Relaxed structures: Zr4Co7Ge6

One point defect at a time was put into Zr4Co7Ge6: Ge-on-Co antisite (6-fold site); Co vacancy (4-fold site). The perfect cell has 34 atoms. Its lattice was held, and the atoms relaxed.

Zr4Co7Ge6 (Im-3m), relaxed in r2SCAN+rVV10:
{"group": "Im-3m", "cell": {"a": 7.803}, "sites": [["Co", "2a", 0, 0, 0], ["Co", "12d", 0, 0.25, 0.5], ["Ge", "12e", 0, 0, 0.3197], ["Zr", "8c", 0.25, 0.25, 0.25]]}

A neutral Ge-on-Co antisite (6-fold site) in Zr4Co7Ge6 (Im-3m), 34-atom cell, relaxed in r2SCAN:
{"group": "Pm-3m", "cell": {"a": 7.826}, "sites": [["Co", "1b", 0.5, 0.5, 0.5], ["Co", "12h", 0, 0.2523, 0.5], ["Ge", "1a", 0, 0, 0], ["Ge", "6e", 0, 0, 0.3336], ["Ge", "6f", 0.1797, 0.5, 0.5], ["Zr", "8g", 0.2534, 0.2534, 0.2534]]}

A neutral Ge-on-Co antisite (6-fold site) in Zr4Co7Ge6 (Im-3m), 34-atom cell, relaxed in PBEsol:
{"group": "Pm-3m", "cell": {"a": 7.783}, "sites": [["Co", "1b", 0.5, 0.5, 0.5], ["Co", "12h", 0, 0.2526, 0.5], ["Ge", "1a", 0, 0, 0], ["Ge", "6e", 0, 0, 0.3325], ["Ge", "6f", 0.1815, 0.5, 0.5], ["Zr", "8g", 0.2527, 0.2527, 0.2527]]}

A neutral Ge-on-Co antisite (6-fold site) in Zr4Co7Ge6 (Im-3m), 34-atom cell, relaxed in r2SCAN+rVV10:
{"group": "Pm-3m", "cell": {"a": 7.803}, "sites": [["Co", "1b", 0.5, 0.5, 0.5], ["Co", "12h", 0, 0.2523, 0.5], ["Ge", "1a", 0, 0, 0], ["Ge", "6e", 0, 0, 0.3333], ["Ge", "6f", 0.1802, 0.5, 0.5], ["Zr", "8g", 0.2531, 0.2531, 0.2531]]}

A neutral Co vacancy (4-fold site) in Zr4Co7Ge6 (Im-3m), 34-atom cell, relaxed in r2SCAN:
{"group": "P-4m2", "cell": {"a": 7.826, "c": 7.826}, "sites": [["Co", "1a", 0, 0, 0], ["Co", "1b", 0.5, 0.5, 0], ["Co", "1d", 0, 0, 0.5], ["Co", "2g", 0, 0.5, 0.25], ["Co", "4j", 0, 0.25, 0.7516], ["Co", "4k", 0.2487, 0.5, 0.7553], ["Ge", "2g", 0, 0.5, 0.5717], ["Ge", "2g", 0, 0.5, 0.9343], ["Ge", "4j", 0, 0.1809, 0.2518], ["Ge", "4k", 0.3256, 0.5, 0.2555], ["Zr", "4h", 0.2504, 0.2504, 0], ["Zr", "4i", 0.2524, 0.2524, 0.5]]}

A neutral Co vacancy (4-fold site) in Zr4Co7Ge6 (Im-3m), 34-atom cell, relaxed in PBEsol:
{"group": "P-4m2", "cell": {"a": 7.783, "c": 7.783}, "sites": [["Co", "1a", 0, 0, 0], ["Co", "1b", 0.5, 0.5, 0], ["Co", "1d", 0, 0, 0.5], ["Co", "2g", 0, 0.5, 0.2509], ["Co", "4j", 0, 0.2498, 0.7514], ["Co", "4k", 0.2484, 0.5, 0.7552], ["Ge", "2g", 0, 0.5, 0.5703], ["Ge", "2g", 0, 0.5, 0.9358], ["Ge", "4j", 0, 0.1823, 0.2517], ["Ge", "4k", 0.3248, 0.5, 0.256], ["Zr", "4h", 0.2505, 0.2505, 0], ["Zr", "4i", 0.2522, 0.2522, 0.5]]}

A neutral Co vacancy (4-fold site) in Zr4Co7Ge6 (Im-3m), 34-atom cell, relaxed in r2SCAN+rVV10:
{"group": "P-4m2", "cell": {"a": 7.803, "c": 7.803}, "sites": [["Co", "1a", 0, 0, 0], ["Co", "1b", 0.5, 0.5, 0], ["Co", "1d", 0, 0, 0.5], ["Co", "2g", 0, 0.5, 0.25], ["Co", "4j", 0, 0.25, 0.7515], ["Co", "4k", 0.2486, 0.5, 0.7552], ["Ge", "2g", 0, 0.5, 0.5713], ["Ge", "2g", 0, 0.5, 0.9346], ["Ge", "4j", 0, 0.1812, 0.2518], ["Ge", "4k", 0.3254, 0.5, 0.2556], ["Zr", "4h", 0.2504, 0.2504, 0], ["Zr", "4i", 0.2525, 0.2525, 0.5]]}
